Computed properties of Y4LaSb5 (I4/m)

This crystal was modelled from Y4ScSb5 (I4/m) by replacing Sc by La.

How was it computed?
Structure relaxed by r2SCAN in the program VASP. Relaxed separately: PBEsol (VASP) and the machine-learned potential MACE-MPA-0.

Computing times, on virtual CPUs of a shared Intel Xeon server
Method | k-points | One run
r2SCAN (VASP) | 7×7×7 | 6.5 min on 12 CPUs
PBEsol (VASP) | 7×7×7 | 2.5 min on 8 CPUs
mBEEF (VASP) | 7×7×7 | 10 min on 4 CPUs
MACE-MPA-0 | n/a | under 1 s on 1 CPU
One run is the wall time to compute the 10-atom cell from scratch, at fixed geometry with those k-points, plus any analysis of its bands, orbitals and charges, which differs between methods.

The density of states is a broadened average over interpolated bands, and can be 20% or more from the value at the Fermi level itself.

Where are the atoms?
The crystal is tetragonal (I4/m). Its primitive cell in POSCAR format:
Y4LaSb5
1.0
-4.9654 4.9654 3.1472
4.9654 -4.9654 3.1472
4.9654 4.9654 -3.1472
La Y Sb
1 4 5
Direct
0 0 0
0.2003 0.3973 0.5975
0.7997 0.6027 0.4025
0.6027 0.2003 0.803
0.3973 0.7997 0.197
0.5 0.5 0
0.1018 0.693 0.7948
0.8982 0.307 0.2052
0.307 0.1018 0.4087
0.693 0.8982 0.5913

What does the calculation predict?
Property | Method and value
Formation energy (eV/atom) | r2SCAN gives −1.423, PBEsol gives −1.197, MACE-MPA-0 gives −1.181
Volume per atom (Å³) | r2SCAN gives 31.04, PBEsol gives 29.63, MACE-MPA-0 gives 31.08
Bulk modulus (GPa) | MACE-MPA-0 gives 56
Density of states at E_F (states/eV per atom) | r2SCAN gives 0.11, PBEsol gives 0.16

It has no band gap in r2SCAN, and the states at the Fermi level are mainly Y d and Sb p.

What is known of its stability?
At 0 K, MACE-MPA-0 finds no imaginary vibration in a supercell of 80 atoms.